Relaxed structures: MgCuAs

One point defect at a time was put into MgCuAs: Cu vacancy (7-fold site); Cu vacancy (10-fold site); As vacancy (next to 6 Cu and 1 Mg). The perfect cell has 54 atoms. Its lattice was held, and the atoms relaxed.

MgCuAs (P3m1), relaxed in r2SCAN+rVV10:
{"group": "P3m1", "cell": {"a": 4.128, "c": 7.401}, "sites": [["As", "1b", "1/3", "2/3", 0.8473], ["As", "1c", "2/3", "1/3", 0.3306], ["Cu", "1a", 0, 0, 0.3447], ["Cu", "1b", "1/3", "2/3", 0.1939], ["Mg", "1a", 0, 0, 0.9996], ["Mg", "1c", "2/3", "1/3", 0.6815]]}

A neutral Cu vacancy (7-fold site) in MgCuAs (P3m1), 54-atom cell, relaxed in r2SCAN:
{"group": "R3m", "cell": {"a": 12.426, "c": 22.337}, "sites": [["As", "9b", 0.1079, 0.2158, 0.7722], ["As", "9b", 0.1106, 0.2211, 0.4461], ["As", "9b", 0.111, 0.222, 0.1113], ["As", "9b", 0.2195, 0.1098, 0.6186], ["As", "9b", 0.221, 0.1105, 0.9467], ["As", "9b", 0.2217, 0.4434, 0.9489], ["Cu", "3a", 0, 0, 0.1114], ["Cu", "3a", 0, 0, 0.4453], ["Cu", "9b", 0.218, 0.436, 0.3996], ["Cu", "9b", 0.22, 0.44, 0.7325], ["Cu", "9b", 0.2221, 0.4441, 0.0644], ["Cu", "18c", 0.0009, 0.3336, 0.7798], ["Mg", "3a", 0, 0, 0.3308], ["Mg", "3a", 0, 0, 0.6885], ["Mg", "3a", 0, 0, 0.9975], ["Mg", "9b", 0.1064, 0.5532, 0.8955], ["Mg", "9b", 0.1084, 0.2168, 0.5633], ["Mg", "9b", 0.111, 0.5555, 0.5565], ["Mg", "18c", 0.0029, 0.3347, 0.6651]]}

A neutral Cu vacancy (7-fold site) in MgCuAs (P3m1), 54-atom cell, relaxed in PBEsol:
{"group": "R3m", "cell": {"a": 12.355, "c": 22.185}, "sites": [["As", "9b", 0.1076, 0.2151, 0.7711], ["As", "9b", 0.1106, 0.2212, 0.4441], ["As", "9b", 0.111, 0.2221, 0.1094], ["As", "9b", 0.2191, 0.1095, 0.6183], ["As", "9b", 0.2206, 0.1103, 0.947], ["As", "9b", 0.2219, 0.4438, 0.9489], ["Cu", "3a", 0, 0, 0.1146], ["Cu", "3a", 0, 0, 0.4484], ["Cu", "9b", 0.2184, 0.4369, 0.399], ["Cu", "9b", 0.22, 0.4399, 0.732], ["Cu", "9b", 0.222, 0.444, 0.0642], ["Cu", "18c", 0.0001, 0.3347, 0.449], ["Mg", "3a", 0, 0, 0.3322], ["Mg", "3a", 0, 0, 0.6855], ["Mg", "3a", 0, 0, 0.9991], ["Mg", "9b", 0.1067, 0.5533, 0.8944], ["Mg", "9b", 0.109, 0.218, 0.562], ["Mg", "9b", 0.11, 0.555, 0.5563], ["Mg", "18c", 0.0026, 0.3346, 0.666]]}

A neutral Cu vacancy (7-fold site) in MgCuAs (P3m1), 54-atom cell, relaxed in r2SCAN+rVV10:
{"group": "R3m", "cell": {"a": 12.383, "c": 22.203}, "sites": [["As", "9b", 0.1076, 0.2152, 0.772], ["As", "9b", 0.1106, 0.2212, 0.4455], ["As", "9b", 0.111, 0.2221, 0.1108], ["As", "9b", 0.2195, 0.1098, 0.6182], ["As", "9b", 0.221, 0.1105, 0.9467], ["As", "9b", 0.2217, 0.4434, 0.9486], ["Cu", "3a", 0, 0, 0.1125], ["Cu", "3a", 0, 0, 0.4462], ["Cu", "9b", 0.2182, 0.4364, 0.3995], ["Cu", "9b", 0.2199, 0.4399, 0.7324], ["Cu", "9b", 0.222, 0.444, 0.0644], ["Cu", "18c", 0.001, 0.3334, 0.7807], ["Mg", "3a", 0, 0, 0.3311], ["Mg", "3a", 0, 0, 0.6875], ["Mg", "3a", 0, 0, 0.998], ["Mg", "9b", 0.1067, 0.5534, 0.8951], ["Mg", "9b", 0.1086, 0.2172, 0.5629], ["Mg", "9b", 0.1111, 0.2222, 0.8899], ["Mg", "18c", 0.0027, 0.3346, 0.6653]]}

A neutral Cu vacancy (10-fold site) in MgCuAs (P3m1), 54-atom cell, relaxed in r2SCAN:
{"group": "R3m", "cell": {"a": 12.426, "c": 22.337}, "sites": [["As", "3a", 0, 0, 0.1724], ["As", "3a", 0, 0, 0.4956], ["As", "3a", 0, 0, 0.8381], ["As", "9b", 0.2186, 0.1093, 0.6649], ["As", "9b", 0.2215, 0.1107, 0.0013], ["As", "9b", 0.2219, 0.111, 0.331], ["As", "18c", 0.0012, 0.3316, 0.5057], ["Cu", "3a", 0, 0, 0.2878], ["Cu", "3a", 0, 0, 0.9536], ["Cu", "9b", 0.1066, 0.5533, 0.0032], ["Cu", "9b", 0.1095, 0.5548, 0.3386], ["Cu", "9b", 0.1108, 0.5554, 0.6689], ["Cu", "18c", 0.0006, 0.336, 0.2867], ["Mg", "9b", 0.1023, 0.2045, 0.5579], ["Mg", "9b", 0.11, 0.555, 0.8886], ["Mg", "9b", 0.1108, 0.5554, 0.5541], ["Mg", "9b", 0.2209, 0.4417, 0.4491], ["Mg", "9b", 0.2212, 0.4424, 0.1146], ["Mg", "9b", 0.2217, 0.4434, 0.785]]}

A neutral Cu vacancy (10-fold site) in MgCuAs (P3m1), 54-atom cell, relaxed in PBEsol:
{"group": "R3m", "cell": {"a": 12.355, "c": 22.185}, "sites": [["As", "3a", 0, 0, 0.172], ["As", "3a", 0, 0, 0.4936], ["As", "3a", 0, 0, 0.8383], ["As", "9b", 0.2172, 0.1086, 0.6627], ["As", "9b", 0.2213, 0.1106, 0.9996], ["As", "9b", 0.2216, 0.1108, 0.329], ["As", "18c", 0.0019, 0.3373, 0.1725], ["Cu", "3a", 0, 0, 0.287], ["Cu", "3a", 0, 0, 0.9534], ["Cu", "9b", 0.1058, 0.5529, 0.005], ["Cu", "9b", 0.1088, 0.5544, 0.3416], ["Cu", "9b", 0.1104, 0.5552, 0.6717], ["Cu", "18c", 0.0005, 0.3361, 0.2865], ["Mg", "9b", 0.1009, 0.2017, 0.5591], ["Mg", "9b", 0.1099, 0.555, 0.8889], ["Mg", "9b", 0.1106, 0.5553, 0.5551], ["Mg", "9b", 0.2203, 0.4405, 0.1135], ["Mg", "9b", 0.2211, 0.4423, 0.7844], ["Mg", "9b", 0.2213, 0.4425, 0.448]]}

A neutral Cu vacancy (10-fold site) in MgCuAs (P3m1), 54-atom cell, relaxed in r2SCAN+rVV10:
{"group": "R3m", "cell": {"a": 12.383, "c": 22.203}, "sites": [["As", "3a", 0, 0, 0.1722], ["As", "3a", 0, 0, 0.4951], ["As", "3a", 0, 0, 0.8378], ["As", "9b", 0.2179, 0.109, 0.6641], ["As", "9b", 0.2214, 0.1107, 0.0008], ["As", "9b", 0.2218, 0.1109, 0.3306], ["As", "18c", 0.0015, 0.3317, 0.5055], ["Cu", "3a", 0, 0, 0.2877], ["Cu", "3a", 0, 0, 0.9536], ["Cu", "9b", 0.1063, 0.5531, 0.0038], ["Cu", "9b", 0.1092, 0.5546, 0.3397], ["Cu", "9b", 0.1108, 0.5554, 0.6698], ["Cu", "18c", 0.0004, 0.3359, 0.2867], ["Mg", "9b", 0.1019, 0.2038, 0.5584], ["Mg", "9b", 0.11, 0.555, 0.8886], ["Mg", "9b", 0.1108, 0.5554, 0.5543], ["Mg", "9b", 0.221, 0.4419, 0.4487], ["Mg", "9b", 0.221, 0.4421, 0.1144], ["Mg", "9b", 0.2217, 0.4433, 0.7848]]}

A neutral As vacancy (next to 6 Cu and 1 Mg) in MgCuAs (P3m1), 54-atom cell, relaxed in r2SCAN:
{"group": "R3m", "cell": {"a": 12.426, "c": 22.337}, "sites": [["As", "3a", 0, 0, 0.2253], ["As", "3a", 0, 0, 0.89], ["As", "9b", 0.1091, 0.5546, 0.7267], ["As", "9b", 0.111, 0.2219, 0.394], ["As", "9b", 0.111, 0.5555, 0.3935], ["As", "18c", 0.0139, 0.3423, 0.2201], ["Cu", "9b", 0.1008, 0.5504, 0.1732], ["Cu", "9b", 0.1079, 0.2158, 0.1765], ["Cu", "9b", 0.1086, 0.5543, 0.511], ["Cu", "9b", 0.1325, 0.0662, 0.5633], ["Cu", "9b", 0.2209, 0.4418, 0.8897], ["Cu", "9b", 0.2215, 0.1107, 0.8896], ["Mg", "3a", 0, 0, 0.0068], ["Mg", "3a", 0, 0, 0.3424], ["Mg", "3a", 0, 0, 0.6686], ["Mg", "9b", 0.2194, 0.1097, 0.7755], ["Mg", "9b", 0.2211, 0.4421, 0.1186], ["Mg", "9b", 0.2219, 0.4439, 0.7753], ["Mg", "18c", 0.0001, 0.3355, 0.0043]]}

A neutral As vacancy (next to 6 Cu and 1 Mg) in MgCuAs (P3m1), 54-atom cell, relaxed in PBEsol:
{"group": "R3m", "cell": {"a": 12.355, "c": 22.185}, "sites": [["As", "3a", 0, 0, 0.2236], ["As", "3a", 0, 0, 0.8878], ["As", "9b", 0.1091, 0.5545, 0.7267], ["As", "9b", 0.1111, 0.2221, 0.7271], ["As", "9b", 0.1111, 0.2221, 0.3938], ["As", "18c", 0.0149, 0.3422, 0.2188], ["Cu", "9b", 0.1016, 0.5508, 0.1726], ["Cu", "9b", 0.1077, 0.2154, 0.1754], ["Cu", "9b", 0.1085, 0.5542, 0.5112], ["Cu", "9b", 0.1338, 0.0669, 0.5639], ["Cu", "9b", 0.2206, 0.4411, 0.8922], ["Cu", "9b", 0.222, 0.4441, 0.5589], ["Mg", "3a", 0, 0, 0.0057], ["Mg", "3a", 0, 0, 0.3412], ["Mg", "3a", 0, 0, 0.6681], ["Mg", "9b", 0.219, 0.1095, 0.7768], ["Mg", "9b", 0.2215, 0.4431, 0.1183], ["Mg", "9b", 0.2217, 0.4435, 0.7763], ["Mg", "18c", 0.0022, 0.334, 0.3369]]}

A neutral As vacancy (next to 6 Cu and 1 Mg) in MgCuAs (P3m1), 54-atom cell, relaxed in r2SCAN+rVV10:
{"group": "R3m", "cell": {"a": 12.383, "c": 22.203}, "sites": [["As", "3a", 0, 0, 0.2226], ["As", "3a", 0, 0, 0.558], ["As", "9b", 0.1092, 0.5546, 0.0597], ["As", "9b", 0.111, 0.2219, 0.727], ["As", "9b", 0.111, 0.5555, 0.7268], ["As", "18c", 0.0145, 0.3425, 0.5531], ["Cu", "9b", 0.1012, 0.5506, 0.5064], ["Cu", "9b", 0.1079, 0.2158, 0.5096], ["Cu", "9b", 0.1086, 0.5543, 0.8445], ["Cu", "9b", 0.133, 0.0665, 0.897], ["Cu", "9b", 0.2208, 0.4415, 0.2239], ["Cu", "9b", 0.2219, 0.111, 0.2239], ["Mg", "3a", 0, 0, 0.0021], ["Mg", "3a", 0, 0, 0.3397], ["Mg", "3a", 0, 0, 0.6752], ["Mg", "9b", 0.2194, 0.1097, 0.1092], ["Mg", "9b", 0.2211, 0.4423, 0.4516], ["Mg", "9b", 0.222, 0.444, 0.1089], ["Mg", "18c", 0.0021, 0.3334, 0.6708]]}
